Relaxed structures: Ge4STe3

In Ge4STe3, every Ge atom was replaced by Sn or Pb. Each began in the structure of Ge4STe3, and the atoms and the lattice relaxed within its symmetry.

Ge4STe3 (Pm), relaxed in PBEsol (VASP):
{"group": "Pm", "cell": {"a": 7.067, "b": 4.07, "c": 7.287, "beta": 109.07}, "sites": [["Ge", "1a", 0.0351, 0, 0.0217], ["Ge", "1a", 0.5019, 0, 0.4927], ["Ge", "1b", 0.4718, 0.5, 0.0121], ["Ge", "1b", 0.9919, 0.5, 0.4948], ["S", "1b", 0.2359, 0.5, 0.1987], ["Te", "1a", 0.2408, 0, 0.7177], ["Te", "1a", 0.7404, 0, 0.217], ["Te", "1b", 0.7404, 0.5, 0.7194]]}

Ge4STe3 (Pm), relaxed in optB88-vdW (CP2K):
{"group": "Pm", "cell": {"a": 7.175, "b": 4.162, "c": 7.907, "beta": 107.96}, "sites": [["Ge", "1a", 0.0333, 0, 0.0307], ["Ge", "1a", 0.4988, 0, 0.5018], ["Ge", "1b", 0.0026, 0.5, 0.506], ["Ge", "1b", 0.4822, 0.5, 0.0231], ["S", "1b", 0.2328, 0.5, 0.189], ["Te", "1a", 0.2365, 0, 0.7083], ["Te", "1a", 0.7365, 0, 0.2099], ["Te", "1b", 0.7354, 0.5, 0.705]]}

Sn4STe3 (Pm), relaxed in optB88-vdW (CP2K):
{"group": "Pm", "cell": {"a": 7.723, "b": 4.467, "c": 8.145, "beta": 108.73}, "sites": [["S", "1b", 0.235, 0.5, 0.1963], ["Sn", "1a", 0.0295, 0, 0.0238], ["Sn", "1a", 0.4974, 0, 0.495], ["Sn", "1b", 0.48, 0.5, 0.0142], ["Sn", "1b", 0.998, 0.5, 0.4986], ["Te", "1a", 0.24, 0, 0.717], ["Te", "1a", 0.7399, 0, 0.2165], ["Te", "1b", 0.7381, 0.5, 0.7127]]}

Pb4STe3 (Pm), relaxed in PBEsol (VASP):
{"group": "Pm", "cell": {"a": 7.746, "b": 4.461, "c": 7.759, "beta": 109.51}, "sites": [["Pb", "1a", 0.0244, 0, 0.0118], ["Pb", "1a", 0.4898, 0, 0.4773], ["Pb", "1b", 0.4742, 0.5, 0.0001], ["Pb", "1b", 0.9936, 0.5, 0.4808], ["S", "1b", 0.2436, 0.5, 0.2233], ["Te", "1a", 0.2442, 0, 0.7266], ["Te", "1a", 0.7436, 0, 0.2245], ["Te", "1b", 0.7446, 0.5, 0.7297]]}

Pb4STe3 (Pm), relaxed in optB88-vdW (CP2K):
{"group": "Pm", "cell": {"a": 7.972, "b": 4.587, "c": 8.106, "beta": 109.3}, "sites": [["Pb", "1a", 0.0287, 0, 0.0195], ["Pb", "1a", 0.4957, 0, 0.4873], ["Pb", "1b", 0.474, 0.5, 0.005], ["Pb", "1b", 0.9922, 0.5, 0.4875], ["S", "1b", 0.2402, 0.5, 0.2115], ["Te", "1a", 0.2428, 0, 0.7219], ["Te", "1a", 0.7425, 0, 0.2201], ["Te", "1b", 0.742, 0.5, 0.7212]]}

Sn4STe3 (Pm), held on the lattice of Ge4STe3, relaxed in PBEsol (VASP):
{"group": "Pm", "cell": {"a": 7.067, "b": 4.07, "c": 7.288, "beta": 109.08}, "sites": [["S", "1b", 0.2448, 0.5, 0.2343], ["Sn", "1a", 0.0154, 0, 0.0039], ["Sn", "1a", 0.4743, 0, 0.465], ["Sn", "1b", 0.0066, 0.5, 0.4737], ["Sn", "1b", 0.4829, 0.5, 0.9944], ["Te", "1a", 0.2446, 0, 0.7342], ["Te", "1a", 0.7446, 0, 0.2342], ["Te", "1b", 0.7449, 0.5, 0.7343]]}

Sn4STe3 (Pm), held on the lattice of Ge4STe3, relaxed in optB88-vdW (CP2K):
{"group": "Pm", "cell": {"a": 7.179, "b": 4.16, "c": 7.906, "beta": 107.95}, "sites": [["S", "1b", 0.2448, 0.5, 0.234], ["Sn", "1a", 0.013, 0, 0.0006], ["Sn", "1a", 0.476, 0, 0.4671], ["Sn", "1b", 0.0051, 0.5, 0.4774], ["Sn", "1b", 0.4842, 0.5, 0.9922], ["Te", "1a", 0.2452, 0, 0.7343], ["Te", "1a", 0.7452, 0, 0.2343], ["Te", "1b", 0.7446, 0.5, 0.7341]]}
